Relaxed structures: Ca3Pd2Ga3Ge

Films of Ca3Pd2Ga3Ge with (10-10) faces were cut to different thicknesses. Each has the bulk's composition, and bare surfaces. Indices refer to the conventional cell of the ordered crystal (P-62m). The in-plane lattice was held at the bulk's, and all atoms relaxed.

Ca3Pd2Ga3Ge (P-62m), relaxed in PBEsol:
{"group": "P-62m", "cell": {"a": 7.25, "c": 3.946}, "sites": [["Ca", "3f", 0, 0.5934, 0], ["Ga", "3g", 0, 0.2635, 0.5], ["Ge", "1a", 0, 0, 0], ["Pd", "2d", "1/3", "2/3", 0.5]]}

The (10-10) surface of Ca3Pd2Ga3Ge (P-62m), 6.3 Å film, relaxed in r2SCAN:
9
Lattice="7.3225 0 0 0 3.9631 0 0 0 18.1055" pbc="T T F"
Ca 2.122 0 6.546
Pd 0.013 1.982 7.164
Ga 4.67 1.982 7.475
Ge 3.639 0 9.053
Ca 6.609 0 9.053
Ga 1.771 1.982 9.053
Ga 4.67 1.982 10.631
Pd 0.013 1.982 10.942
Ca 2.122 0 11.559

The (10-10) surface of Ca3Pd2Ga3Ge (P-62m), 6.3 Å film, relaxed in PBEsol:
9
Lattice="7.2504 0 0 0 3.9455 0 0 0 18.1055" pbc="T T F"
Ca 2.087 0 6.565
Pd 0.004 1.973 7.173
Ga 4.634 1.973 7.475
Ge 3.61 0 9.053
Ca 6.555 0 9.053
Ga 1.759 1.973 9.053
Ga 4.634 1.973 10.631
Pd 0.004 1.973 10.933
Ca 2.087 0 11.54

The (10-10) surface of Ca3Pd2Ga3Ge (P-62m), 12.6 Å film, relaxed in r2SCAN:
18
Lattice="7.3225 0 0 0 3.9631 0 0 0 24.3846" pbc="T T F"
Ca 2.154 0 6.531
Pd 0.022 1.982 7.149
Ga 4.651 1.982 7.387
Ca 6.625 0 9.046
Ge 3.665 0 9.055
Ga 1.743 1.982 9.05
Ga 4.627 1.982 10.662
Pd 7.315 1.982 11.148
Ca 2.15 0 11.596
Ca 5.811 0 12.788
Pd 3.654 1.982 13.236
Ga 0.966 1.982 13.722
Ge 0.003 0 15.33
Ca 2.964 0 15.339
Ga 5.405 1.982 15.335
Ga 0.989 1.982 16.998
Pd 3.683 1.982 17.235
Ca 5.815 0 17.854

The (10-10) surface of Ca3Pd2Ga3Ge (P-62m), 12.6 Å film, relaxed in PBEsol:
18
Lattice="7.2504 0 0 0 3.9455 0 0 0 24.3846" pbc="T T F"
Ca 2.11 0 6.581
Pd 0.01 1.973 7.193
Ga 4.618 1.973 7.411
Ge 3.634 0 9.077
Ca 6.569 0 9.081
Ga 1.731 1.973 9.086
Ga 4.582 1.973 10.686
Pd 7.243 1.973 11.161
Ca 2.13 0 11.604
Ca 5.755 0 12.781
Pd 3.618 1.973 13.224
Ga 0.957 1.973 13.698
Ge 0.009 0 15.308
Ca 2.944 0 15.303
Ga 5.356 1.973 15.299
Ga 0.993 1.973 16.974
Pd 3.636 1.973 17.191
Ca 5.735 0 17.804

The (10-10) surface of Ca3Pd2Ga3Ge (P-62m), 18.8 Å film, relaxed in r2SCAN:
27
Lattice="7.3225 0 0 0 3.9631 0 0 0 30.6637" pbc="T T F"
Ca 2.159 0 6.496
Pd 0.028 1.982 7.115
Ga 4.657 1.982 7.343
Ge 3.672 0 9.022
Ca 6.636 0 9.013
Ga 1.753 1.982 9.018
Ga 4.636 1.982 10.629
Pd 0.008 1.982 11.115
Ca 2.165 0 11.564
Ca 5.811 0 12.757
Pd 3.641 1.982 13.202
Ga 0.941 1.982 13.67
Ca 2.965 0 15.332
Ge 7.314 0 15.332
Ga 5.381 1.982 15.332
Ga 0.941 1.982 16.993
Pd 3.641 1.982 17.462
Ca 5.811 0 17.906
Ca 2.165 0 19.1
Pd 0.008 1.982 19.549
Ga 4.636 1.982 20.035
Ge 3.672 0 21.642
Ga 1.753 1.982 21.646
Ca 6.636 0 21.651
Ga 4.657 1.982 23.321
Pd 0.028 1.982 23.548
Ca 2.159 0 24.167

The (10-10) surface of Ca3Pd2Ga3Ge (P-62m), 18.8 Å film, relaxed in PBEsol:
27
Lattice="7.2504 0 0 0 3.9455 0 0 0 30.6637" pbc="T T F"
Ca 2.114 0 6.577
Pd 0.015 1.973 7.189
Ga 4.622 1.973 7.402
Ge 3.639 0 9.073
Ca 6.577 0 9.079
Ga 1.738 1.973 9.084
Ga 4.59 1.973 10.686
Pd 0.006 1.973 11.155
Ca 2.144 0 11.602
Ca 5.754 0 12.782
Pd 3.608 1.973 13.223
Ga 0.939 1.973 13.681
Ca 2.942 0 15.332
Ge 7.244 0 15.332
Ga 5.324 1.973 15.332
Ga 0.939 1.973 16.983
Pd 3.608 1.973 17.441
Ca 5.754 0 17.882
Ca 2.144 0 19.062
Pd 0.006 1.973 19.508
Ga 4.59 1.973 19.978
Ge 3.639 0 21.59
Ca 6.577 0 21.585
Ga 1.738 1.973 21.58
Ga 4.622 1.973 23.262
Pd 0.015 1.973 23.475
Ca 2.114 0 24.087
